V6Cr5Zn (Immm)

This crystal was derived from V6Cr5Al (Immm) by replacing Al by Zn.

Structure relaxed by r2SCAN in our DFT code. Also run on that structure: the hybrid HSE06 (our DFT code) and the hybrid HISS (our DFT code). Relaxed separately: PBEsol (our DFT code).

Computing times, on virtual CPUs of a shared AMD EPYC server
Method | k-points | One run
r2SCAN (our DFT code) | 8×8×8 | 1.7 min on 1 CPU
r2SCAN (VASP) | 8×8×8 | not given
PBEsol (our DFT code) | 8×8×8 | 92 s on 1 CPU
r2SCAN (our DFT code, second run) | 8×8×8 | 92 s on 1 CPU
HISS (our DFT code) | 8×8×8 | 64 s on 16 CPUs
HSE06 (our DFT code) | 8×8×8 | 50 s on 16 CPUs
One run is the wall time to compute the 12-atom cell from scratch, at fixed geometry with those k-points, plus any analysis of its bands, orbitals and charges, which differs between methods.

The properties listed below are for a state with no moment on Cr. HSE06 tends to make a metal's bands too wide and its moments too large, so a GGA is often nearer to measurement. HISS tends to make a metal's bands too wide and its moments too large, so a GGA is often nearer to measurement. HISS is a doubly range-separated hybrid on PBE, with exact exchange only at middle range. The density of states is a broadened average over interpolated bands, and can be 20% or more from the value at the Fermi level itself.

data_V6Cr5Zn
_symmetry_space_group_name_H-M 'Immm'
_symmetry_Int_Tables_number 71
_cell_length_a 4.085
_cell_length_b 5.845
_cell_length_c 12.422
_cell_angle_alpha 90
_cell_angle_beta 90
_cell_angle_gamma 90
loop_
_atom_site_label
_atom_site_fract_x
_atom_site_fract_y
_atom_site_fract_z
Zn1 0 0 0.5
V1 0 0.2344 0
V2 0 0.2551 0.3297
Cr1 0.5 0 0
Cr2 0 0 0.1675
Cr3 0 0.5 0.1615

At 0 K, PBEsol finds no imaginary vibration at the zone centre. In r2SCAN it is unstable against its elements.

Property | Method and value
Formation energy (eV/atom) | r2SCAN gives 0.060, PBEsol gives −0.038
Volume per atom (Å³) | r2SCAN gives 12.36, PBEsol gives 12.12
Bulk modulus (GPa) | PBEsol gives 223
Density of states within 0.4 eV of E_F (states/eV per atom) | r2SCAN gives 0.90, HSE06 gives 0.67, PBEsol gives 0.92, HISS gives 0.62
Shear modulus (GPa) | PBEsol gives 65
Debye temperature from elasticity (K) | PBEsol gives 439
Highest phonon at Γ (cm⁻¹) | PBEsol gives 334

It has no band gap in r2SCAN, and the states at the Fermi level are mainly V d and Cr d. It has none in HISS or HSE06 either. The machine-learned potential SevenNet-0 has no result, as it relaxes the parent to another structure.